BaSr2Fe2SnO9 (P-3m1)

This crystal was derived from Sr3Fe2SnO9 (P-3m1) by replacing 33.3% of the Sr by Ba in an ordered pattern.

We optimised the atoms and lattice with plane-wave r2SCAN in our DFT code, keeping the symmetry. For comparison we relaxed it with the hybrid HSE06 (our DFT code) and PBEsol (our DFT code).

Computing times, on virtual CPUs of a shared AMD EPYC server
Method | k-points | One run
r2SCAN (our DFT code) | 7×7×5 | 2.4 min on 1 CPU
PBEsol (our DFT code) | 7×7×5 | 96 s on 1 CPU
rMS-RPBEl (VASP) | 7×7×5 | not given
rSCAN (VASP) | 7×7×5 | not given
HSE06 (our DFT code) | 7×7×5 | 62 s on 16 CPUs
PBEsol+DMFT (w2dynamics) | 8×8×6 | not given
One run is the wall time to compute the 15-atom cell from scratch, at fixed geometry with those k-points, plus any analysis of its bands, orbitals and charges, which differs between methods. DMFT's k-points and times are for primitive cells, which can have fewer atoms, and one run covers its bands and all the iterations of its loop.

Bulk BaSr2Fe2SnO9 was computed with parallel spins. At its relaxed geometry under PBEsol, one antiparallel start ends about 185 meV per magnetic atom higher, and no other order was tried.

Property | r2SCAN | HSE06 | PBEsol
Formation energy (eV/atom) | −2.287 | −2.067 | −2.096
Spin moment per atom (μB) | 0.53 | 0.53 | 0.51
Volume per atom (Å³) | 12.27 | 12.29 | 12.06
Bulk modulus (GPa) | 164 | n/a | 149
Shear modulus (GPa) | 95 | n/a | 86
Debye temperature from elasticity (K) | 560 | n/a | 533

It has no band gap in r2SCAN. It has none in HSE06 either. Dynamical mean-field theory (PBEsol+DMFT in w2dynamics; U = 7.2 eV and J = 0.82 eV on Fe d; a static U of 8 eV on O p) describes the paramagnet at 600 K. Such results depend on U and J, and some true Mott insulators stay metals. The paramagnet is a bad metal, in which d electrons of Fe scatter too strongly to form quasiparticles, so it has no mass enhancement. It has unscreened d moments of up to 3.8 μB.

At 0 K, PBEsol finds it unstable, with imaginary vibration at the zone centre (down to 56i cm⁻¹).

The crystal is trigonal (P-3m1). Its primitive cell in fractional coordinates:
a, b, c = 5.583, 5.583, 6.816 Å; α, β, γ = 90°, 90°, 120°
O 0.5 0 0
O 0 0.5 0
O 0.5 0.5 0
O 0.1734 0.8266 0.6699
O 0.8266 0.1734 0.3301
O 0.1734 0.3468 0.6699
O 0.8266 0.6532 0.3301
O 0.6532 0.8266 0.6699
O 0.3468 0.1734 0.3301
Fe 0.3333 0.6667 0.8367
Fe 0.6667 0.3333 0.1633
Ba 0 0 0
Sr 0.3333 0.6667 0.3306
Sr 0.6667 0.3333 0.6694
Sn 0 0 0.5

Fe has 6 O at 1.92 to 1.96 Å; Sn has 6 O at 2.04 Å.